Relaxed structures: InVO4

In InVO4, one In atom in 4 was replaced by Ti or Ge. All runs used one cell of 24 atoms, in which the atoms and the lattice relaxed.

InVO4 (P2/c), relaxed in r2SCAN+D3(BJ):
{"group": "P2/c", "cell": {"a": 4.728, "b": 5.606, "c": 4.931, "beta": 92.24}, "sites": [["In", "2f", 0.5, 0.2011, 0.75], ["O", "4g", 0.211, 0.404, 0.9565], ["O", "4g", 0.2485, 0.1223, 0.389], ["V", "2e", 0, 0.3188, 0.25]]}

InVO4 (P2/c), relaxed in PBE0:
{"group": "P2/c", "cell": {"a": 4.723, "b": 5.632, "c": 4.92, "beta": 92.1}, "sites": [["In", "2f", 0.5, 0.2031, 0.75], ["O", "4g", 0.2094, 0.4025, 0.957], ["O", "4g", 0.2469, 0.1258, 0.3887], ["V", "2e", 0, 0.3181, 0.25]]}

Ti substituting for In in InVO4 (P2/c), 1 in 4, spin-polarized, relaxed in HSE06:
24
Lattice="-4.4679 0 -4.9423 4.8185 0 -4.8536 4.6432 -5.6558 0.0444" pbc="T T T"
V 2.628 -3.806 -8.549
In 0.294 -1.083 -8.531
O 3.751 -4.863 -7.733
O 3.531 -2.216 -7.579
O 1.576 -3.347 -7.137
O 1.372 -0.66 -6.723
Ti 4.862 -4.5 -6.078
V 2.516 -1.785 -6.138
O -0.934 -0.66 -5.522
O 3.639 -0.76 -5.374
O 3.648 -3.525 -5.196
O -1.138 -3.347 -5.108
O 1.559 -2.322 -4.67
O 6.194 -2.216 -4.577
O 1.267 -5.008 -4.354
O 5.974 -4.863 -4.423
V 2.453 -3.863 -3.651
In 0.144 -1.083 -3.714
O 3.639 -5.008 -2.948
O 3.347 -2.322 -2.632
O 1.258 -3.525 -2.106
O 1.267 -0.76 -1.928
In 4.687 -4.562 -1.18
V 2.39 -1.785 -1.164

Ti substituting for In in InVO4 (P2/c), 1 in 4, spin-polarized, relaxed in PBEsol:
24
Lattice="-4.4617 0 -4.9525 4.8314 0 -4.8813 4.6466 -5.616 0.0356" pbc="T T T"
V 2.647 -3.772 -8.587
In 0.299 -1.081 -8.548
O 3.808 -4.85 -7.765
O 3.56 -2.215 -7.622
O 1.583 -3.315 -7.149
O 1.378 -0.629 -6.742
V 2.535 -1.791 -6.165
Ti 4.878 -4.488 -6.11
O -0.916 -0.629 -5.55
O 3.683 -0.725 -5.405
O 3.624 -3.498 -5.204
O -1.121 -3.315 -5.143
O 1.575 -2.321 -4.673
O 6.195 -2.215 -4.599
O 5.948 -4.85 -4.456
O 1.322 -4.954 -4.361
V 2.462 -3.824 -3.67
In 0.163 -1.081 -3.744
O 3.602 -4.954 -2.978
O 3.349 -2.321 -2.666
O 1.3 -3.498 -2.135
O 1.24 -0.725 -1.935
In 4.693 -4.55 -1.194
V 2.389 -1.791 -1.174

Ti substituting for In in InVO4 (P2/c), 1 in 4, spin-polarized, relaxed in r2SCAN:
24
Lattice="-4.4744 0 -4.9623 4.8342 0 -4.881 4.6543 -5.6425 0.0406" pbc="T T T"
V 2.642 -3.796 -8.593
In 0.298 -1.079 -8.565
O 3.782 -4.867 -7.769
O 3.555 -2.217 -7.62
O 1.577 -3.338 -7.167
O 1.377 -0.645 -6.758
V 2.53 -1.789 -6.167
Ti 4.879 -4.499 -6.111
O -0.928 -0.645 -5.546
O 3.669 -0.739 -5.401
O 3.646 -3.511 -5.218
O -1.127 -3.338 -5.137
O 1.566 -2.32 -4.687
O 6.203 -2.217 -4.602
O 5.976 -4.867 -4.453
O 1.29 -4.995 -4.373
V 2.462 -3.849 -3.671
In 0.152 -1.079 -3.739
O 3.634 -4.995 -2.969
O 3.358 -2.32 -2.655
O 1.278 -3.511 -2.124
O 1.255 -0.739 -1.941
In 4.699 -4.569 -1.19
V 2.394 -1.789 -1.175

Ti substituting for In in InVO4 (P2/c), 1 in 4, spin-polarized, relaxed in r2SCAN+D3(BJ):
24
Lattice="-4.4609 0 -4.9485 4.8272 0 -4.8743 4.6441 -5.6162 0.0371" pbc="T T T"
V 2.643 -3.779 -8.576
In 0.305 -1.077 -8.544
O 3.781 -4.85 -7.754
O 3.556 -2.211 -7.605
O 1.575 -3.319 -7.156
O 1.38 -0.636 -6.743
V 2.531 -1.781 -6.154
Ti 4.873 -4.477 -6.102
O -0.922 -0.636 -5.536
O 3.666 -0.729 -5.39
O 3.64 -3.488 -5.208
O -1.117 -3.319 -5.122
O 1.563 -2.312 -4.679
O 6.19 -2.211 -4.6
O 1.291 -4.976 -4.364
O 5.965 -4.85 -4.45
V 2.459 -3.832 -3.665
In 0.153 -1.077 -3.734
O 3.627 -4.976 -2.966
O 3.356 -2.312 -2.651
O 1.279 -3.488 -2.122
O 1.253 -0.729 -1.94
In 4.69 -4.547 -1.191
V 2.388 -1.781 -1.176

Ti substituting for In in InVO4 (P2/c), 1 in 4, spin-polarized, relaxed in PBE0:
24
Lattice="-4.4668 0 -4.9406 4.8171 0 -4.8516 4.6419 -5.6547 0.0445" pbc="T T T"
V 2.627 -3.807 -8.546
In 0.294 -1.085 -8.528
O 3.749 -4.864 -7.73
O 3.53 -2.216 -7.575
O 1.575 -3.346 -7.135
O 1.372 -0.659 -6.721
Ti 4.861 -4.498 -6.076
V 2.515 -1.782 -6.136
O -0.934 -0.659 -5.519
O 3.637 -0.759 -5.373
O 3.648 -3.524 -5.194
O -1.138 -3.346 -5.105
O 1.559 -2.322 -4.669
O 6.192 -2.216 -4.577
O 1.267 -5.008 -4.353
O 5.973 -4.864 -4.421
In 0.144 -1.085 -3.712
V 2.452 -3.864 -3.65
O 3.638 -5.008 -2.946
O 3.346 -2.322 -2.63
O 1.257 -3.524 -2.106
O 1.267 -0.759 -1.927
In 4.686 -4.558 -1.18
V 2.39 -1.782 -1.163

Ge substituting for In in InVO4 (P2/c), 1 in 4, spin-polarized, relaxed in HSE06:
24
Lattice="-4.5109 0 -4.8824 4.8588 0 -4.7893 4.6848 -5.7512 0.0465" pbc="T T T"
V 2.647 -3.732 -8.44
In 0.225 -1.059 -8.336
O 3.668 -2.296 -7.479
O 4.002 -5.014 -7.433
O 1.602 -3.499 -7.023
O 1.537 -0.849 -6.722
Ge 4.902 -4.389 -5.998
V 2.647 -1.856 -6.033
O -1.102 -0.849 -5.368
O 3.722 -0.726 -5.286
O -1.167 -3.499 -5.067
O 3.602 -3.505 -5.122
O 5.803 -5.014 -4.563
O 1.608 -2.365 -4.594
O 6.137 -2.296 -4.517
O 1.374 -4.995 -4.278
In 0.21 -1.059 -3.753
V 2.473 -3.905 -3.604
O 3.572 -4.995 -2.929
O 3.338 -2.365 -2.613
O 1.344 -3.505 -2.085
O 1.224 -0.726 -1.922
In 4.728 -4.661 -1.162
V 2.299 -1.856 -1.175

Ge substituting for In in InVO4 (P2/c), 1 in 4, spin-polarized, relaxed in PBEsol:
24
Lattice="-4.4275 0 -4.9449 4.8012 0 -4.8803 4.6143 -5.5862 0.0323" pbc="T T T"
V 2.634 -3.728 -8.581
In 0.286 -1.082 -8.517
O 3.814 -4.829 -7.735
O 3.55 -2.196 -7.618
O 1.547 -3.275 -7.169
O 1.362 -0.614 -6.738
V 2.562 -1.797 -6.152
Ge 4.848 -4.552 -6.108
O -0.894 -0.614 -5.543
O 3.666 -0.696 -5.396
O 3.594 -3.47 -5.246
O -1.08 -3.275 -5.112
O 1.589 -2.326 -4.673
O 6.146 -2.196 -4.599
O 5.882 -4.829 -4.482
O 1.309 -4.928 -4.347
In 0.181 -1.082 -3.764
V 2.447 -3.821 -3.668
O 3.586 -4.928 -2.989
O 3.306 -2.326 -2.664
O 1.301 -3.47 -2.091
O 1.229 -0.696 -1.941
In 4.661 -4.508 -1.196
V 2.332 -1.797 -1.185

Ge substituting for In in InVO4 (P2/c), 1 in 4, spin-polarized, relaxed in r2SCAN:
24
Lattice="-4.4846 0 -4.9083 4.8415 0 -4.8248 4.6631 -5.7015 0.0417" pbc="T T T"
V 2.644 -3.747 -8.496
In 0.246 -1.061 -8.402
O 3.945 -4.967 -7.529
O 3.639 -2.259 -7.526
O 1.574 -3.413 -7.081
O 1.476 -0.758 -6.727
V 2.618 -1.834 -6.087
Ge 4.886 -4.444 -6.041
O -1.029 -0.758 -5.439
O 3.701 -0.708 -5.319
O 3.602 -3.506 -5.169
O -1.128 -3.413 -5.085
O 5.828 -4.967 -4.554
O 1.598 -2.364 -4.622
O 6.134 -2.259 -4.557
O 1.35 -4.995 -4.307
In 0.2 -1.061 -3.765
V 2.465 -3.882 -3.629
O 3.581 -4.995 -2.951
O 3.333 -2.364 -2.636
O 1.329 -3.506 -2.089
O 1.23 -0.708 -1.939
In 4.708 -4.617 -1.175
V 2.313 -1.834 -1.171

Ge substituting for In in InVO4 (P2/c), 1 in 4, spin-polarized, relaxed in r2SCAN+D3(BJ):
24
Lattice="-4.4404 0 -4.9182 4.8037 0 -4.8437 4.6221 -5.6105 0.0373" pbc="T T T"
V 2.629 -3.719 -8.523
In 0.258 -1.069 -8.439
O 3.874 -4.889 -7.618
O 3.586 -2.2 -7.545
O 1.534 -3.302 -7.123
O 1.406 -0.661 -6.71
Ge 4.849 -4.512 -6.064
V 2.582 -1.796 -6.116
O -0.952 -0.661 -5.492
O 3.664 -0.689 -5.344
O 3.59 -3.48 -5.201
O -1.08 -3.302 -5.08
O 1.591 -2.338 -4.641
O 6.112 -2.2 -4.582
O 5.825 -4.889 -4.51
O 1.332 -4.943 -4.323
In 0.196 -1.069 -3.763
V 2.447 -3.837 -3.642
O 3.563 -4.943 -2.961
O 3.303 -2.338 -2.643
O 1.305 -3.48 -2.083
O 1.231 -0.689 -1.94
In 4.668 -4.524 -1.183
V 2.312 -1.796 -1.169

Ge substituting for In in InVO4 (P2/c), 1 in 4, spin-polarized, relaxed in PBE0:
24
Lattice="-4.5107 0 -4.8817 4.8578 0 -4.7879 4.6842 -5.7494 0.0469" pbc="T T T"
V 2.646 -3.73 -8.437
In 0.224 -1.06 -8.335
O 3.666 -2.295 -7.477
O 4.001 -5.013 -7.432
O 1.6 -3.498 -7.02
O 1.535 -0.847 -6.72
Ge 4.901 -4.388 -5.997
V 2.645 -1.854 -6.03
O -1.101 -0.847 -5.367
O 3.721 -0.724 -5.284
O -1.166 -3.498 -5.067
O 3.602 -3.504 -5.12
O 5.802 -5.013 -4.562
O 1.607 -2.365 -4.592
O 6.136 -2.295 -4.516
O 1.375 -4.995 -4.277
In 0.21 -1.06 -3.752
V 2.472 -3.906 -3.603
O 3.57 -4.995 -2.928
O 3.338 -2.365 -2.613
O 1.343 -3.504 -2.085
O 1.224 -0.724 -1.922
In 4.728 -4.66 -1.162
V 2.299 -1.854 -1.175
